RuPdAlGa (Pmmm)

This crystal was modelled from RuPdZnGa (Pmmm) by replacing Zn by Al.

Structure relaxed by r2SCAN in our DFT code. Relaxed separately: PBEsol (our DFT code).

Computing times, on virtual CPUs of a shared AMD EPYC server
Method | k-points | One run
r2SCAN (our DFT code) | 12×9×9 | 41 s on 1 CPU
PBEsol (our DFT code) | 12×9×9 | 25 s on 1 CPU
TPSS (VASP) | 12×9×9 | not given
HSE06 (our DFT code) | 10×7×7 | 47 s on 2 CPUs
HISS (our DFT code) | 10×7×7 | 48 s on 2 CPUs
PBEsol+DMFT (w2dynamics) | 16×12×12 | not given
One run is the wall time to compute the 4-atom cell from scratch, at fixed geometry with those k-points, plus any analysis of its bands, orbitals and charges, which differs between methods. DMFT's k-points and times are for primitive cells, which can have fewer atoms, and one run covers its bands and all the iterations of its loop.

The plasma energy is the unscreened one, from the bands' slopes on the Fermi surface, which was sampled on a fine grid of its own, and not on the k-mesh. It is not the plasmon's energy, which is shifted by transitions between bands. Among metals that have been measured, Drude fits to optical data mostly come within 10% of such values for simple and noble metals. They are up to about 40% lower for transition metals and their compounds, and lower still for strongly correlated ones. The mean over directions is a root mean square. The resistivity is only the part that phonons cause in a perfect, ordered crystal, by the Boltzmann equation with harmonic phonons and no thermal expansion. In tests, half of 74 compounds measured 1.1 to 2 times r2SCAN's value, or 1.2 to 2.1 times PBEsol's, in part from their defects. A quarter measured more, carbides often several times as much, and a few about a third less than was computed. The mean over directions is the inverse of the mean conductivity, and is near a polycrystal's value.

The crystal is orthorhombic (Pmmm). Its primitive cell in POSCAR format:
RuPdAlGa
1.0
3.0796 0 0
0 4.2021 0
0 0 4.2262
Al Ga Ru Pd
1 1 1 1
Direct
0.5 0 0.5
0.5 0.5 0
0 0 0
0 0.5 0.5

At 0 K, r2SCAN finds no imaginary vibration in a supercell of 144 atoms.

Property | Method and value
Formation energy (eV/atom) | r2SCAN gives −0.707, PBEsol gives −0.685
Volume per atom (Å³) | r2SCAN gives 13.67, PBEsol gives 13.56
Resistivity from phonons at 300 K (mean over directions), in μΩ cm | r2SCAN gives 7.23, PBEsol gives 7.53
Drude plasma energy (mean over directions), in eV | r2SCAN gives 4.96, PBEsol gives 4.89

It has no band gap in r2SCAN. It has none in HSE06 or HISS either. Dynamical mean-field theory (PBEsol+DMFT in w2dynamics; U = 5.1 eV and J = 0.7 eV on Pd d; U = 4.7 eV and J = 0.62 eV on Ru d) describes the paramagnet at 600 K. Such results depend on U and J. The paramagnet is a Fermi liquid. It has a mass enhancement of 1.1 and no large unscreened d moment.